Relaxed structures: PdCu3

In PdCu3, every Pd atom was replaced by Ge, Ir or Au. Each began in the structure of PdCu3, and the atoms and the lattice relaxed within its symmetry.

PdCu3 (P63/mmc), relaxed in LAK (VASP):
{"group": "P6_3/mmc", "cell": {"a": 5.327, "c": 4.329}, "sites": [["Cu", "6h", 0.1631, 0.3262, 0.25], ["Pd", "2d", "1/3", "2/3", 0.75]]}

PdCu3 (P63/mmc), relaxed in mBEEF (VASP):
{"group": "P6_3/mmc", "cell": {"a": 5.197, "c": 4.195}, "sites": [["Cu", "6h", 0.1627, 0.3254, 0.25], ["Pd", "2d", "1/3", "2/3", 0.75]]}

PdCu3 (P63/mmc), relaxed in HSEsol (our DFT code):
{"group": "P6_3/mmc", "cell": {"a": 5.198, "c": 4.201}, "sites": [["Cu", "6h", 0.1637, 0.3275, 0.25], ["Pd", "2d", "1/3", "2/3", 0.75]]}

PdCu3 (P63/mmc), relaxed in HSE06 (our DFT code):
{"group": "P6_3/mmc", "cell": {"a": 5.268, "c": 4.257}, "sites": [["Cu", "6h", 0.164, 0.3279, 0.25], ["Pd", "2d", "1/3", "2/3", 0.75]]}

GeCu3 (P63/mmc), relaxed in LDA (VASP):
{"group": "P6_3/mmc", "cell": {"a": 5.172, "c": 4.117}, "sites": [["Cu", "6h", 0.1642, 0.3285, 0.25], ["Ge", "2d", "1/3", "2/3", 0.75]]}

GeCu3 (P63/mmc), relaxed in LAK (VASP):
{"group": "P6_3/mmc", "cell": {"a": 5.342, "c": 4.225}, "sites": [["Cu", "6h", 0.1657, 0.3314, 0.25], ["Ge", "2d", "1/3", "2/3", 0.75]]}

IrCu3 (P63/mmc), relaxed in LDA (VASP):
{"group": "P6_3/mmc", "cell": {"a": 5.135, "c": 4.15}, "sites": [["Cu", "6h", 0.1646, 0.3292, 0.25], ["Ir", "2d", "1/3", "2/3", 0.75]]}

IrCu3 (P63/mmc), relaxed in LAK (VASP):
{"group": "P6_3/mmc", "cell": {"a": 5.277, "c": 4.275}, "sites": [["Cu", "6h", 0.1661, 0.3322, 0.25], ["Ir", "2d", "1/3", "2/3", 0.75]]}

IrCu3 (P63/mmc), relaxed in HSEsol (our DFT code):
{"group": "P6_3/mmc", "cell": {"a": 5.163, "c": 4.191}, "sites": [["Cu", "6h", 0.1656, 0.3311, 0.25], ["Ir", "2d", "1/3", "2/3", 0.75]]}

IrCu3 (P63/mmc), relaxed in HSE06 (our DFT code):
{"group": "P6_3/mmc", "cell": {"a": 5.218, "c": 4.241}, "sites": [["Cu", "6h", 0.1661, 0.3322, 0.25], ["Ir", "2d", "1/3", "2/3", 0.75]]}

AuCu3 (P63/mmc), relaxed in LDA (VASP):
{"group": "P6_3/mmc", "cell": {"a": 5.211, "c": 4.234}, "sites": [["Au", "2d", "1/3", "2/3", 0.75], ["Cu", "6h", 0.1611, 0.3222, 0.25]]}

AuCu3 (P63/mmc), relaxed in LAK (VASP):
{"group": "P6_3/mmc", "cell": {"a": 5.41, "c": 4.385}, "sites": [["Au", "2d", "1/3", "2/3", 0.75], ["Cu", "6h", 0.1609, 0.3218, 0.25]]}

AuCu3 (P63/mmc), relaxed in mBEEF (VASP):
{"group": "P6_3/mmc", "cell": {"a": 5.256, "c": 4.263}, "sites": [["Au", "2d", "1/3", "2/3", 0.75], ["Cu", "6h", 0.1618, 0.3236, 0.25]]}

AuCu3 (P63/mmc), relaxed in HSEsol (our DFT code):
{"group": "P6_3/mmc", "cell": {"a": 5.27, "c": 4.296}, "sites": [["Au", "2d", "1/3", "2/3", 0.75], ["Cu", "6h", 0.1622, 0.3244, 0.25]]}

AuCu3 (P63/mmc), held on the lattice of PdCu3, relaxed in r2SCAN (our DFT code):
{"group": "P6_3/mmc", "cell": {"a": 5.203, "c": 4.224}, "sites": [["Au", "2d", "1/3", "2/3", 0.75], ["Cu", "6h", 0.1609, 0.3217, 0.25]]}

AuCu3 (P63/mmc), held on the lattice of PdCu3, relaxed in PBEsol (our DFT code):
{"group": "P6_3/mmc", "cell": {"a": 5.176, "c": 4.206}, "sites": [["Au", "2d", "1/3", "2/3", 0.75], ["Cu", "6h", 0.1614, 0.3227, 0.25]]}

AuCu3 (P63/mmc), held on the lattice of PdCu3, relaxed in LDA (VASP):
{"group": "P6_3/mmc", "cell": {"a": 5.127, "c": 4.163}, "sites": [["Au", "2d", "1/3", "2/3", 0.75], ["Cu", "6h", 0.1611, 0.3222, 0.25]]}

AuCu3 (P63/mmc), held on the lattice of PdCu3, relaxed in LAK (VASP):
{"group": "P6_3/mmc", "cell": {"a": 5.327, "c": 4.331}, "sites": [["Au", "2d", "1/3", "2/3", 0.75], ["Cu", "6h", 0.1604, 0.3207, 0.25]]}

AuCu3 (P63/mmc), held on the lattice of PdCu3, relaxed in mBEEF (VASP):
{"group": "P6_3/mmc", "cell": {"a": 5.197, "c": 4.195}, "sites": [["Au", "2d", "1/3", "2/3", 0.75], ["Cu", "6h", 0.162, 0.324, 0.25]]}

AuCu3 (P63/mmc), held on the lattice of PdCu3, relaxed in HSEsol (our DFT code):
{"group": "P6_3/mmc", "cell": {"a": 5.198, "c": 4.201}, "sites": [["Au", "2d", "1/3", "2/3", 0.75], ["Cu", "6h", 0.1618, 0.3235, 0.25]]}

AuCu3 (P63/mmc), held on the lattice of PdCu3, relaxed in HSE06 (our DFT code):
{"group": "P6_3/mmc", "cell": {"a": 5.268, "c": 4.257}, "sites": [["Au", "2d", "1/3", "2/3", 0.75], ["Cu", "6h", 0.1619, 0.3238, 0.25]]}
